Relaxed structures: GeO2

In GeO2, every O atom was replaced by S, Se or Te. Each began in the structure of GeO2, and the atoms and the lattice relaxed within its symmetry.

GeS2 (P3221), relaxed in LDA (GPAW):
{"group": "P3_221", "cell": {"a": 5.711, "c": 6.884}, "sites": [["Ge", "3b", 0, 0.4516, "5/6"], ["S", "6c", 0.0282, 0.6703, 0.1081]]}

GeSe2 (P3221), relaxed in LDA (GPAW):
{"group": "P3_221", "cell": {"a": 5.975, "c": 7.264}, "sites": [["Ge", "3b", 0, 0.4518, "5/6"], ["Se", "6c", 0.0186, 0.665, 0.1138]]}

GeTe2 (P3221), unstable to distortion according to a learned potential, relaxed in LDA (GPAW):
{"group": "P3_221", "cell": {"a": 6.302, "c": 7.816}, "sites": [["Ge", "3b", 0, 0.4515, "5/6"], ["Te", "6c", 0.0086, 0.6647, 0.5409]]}
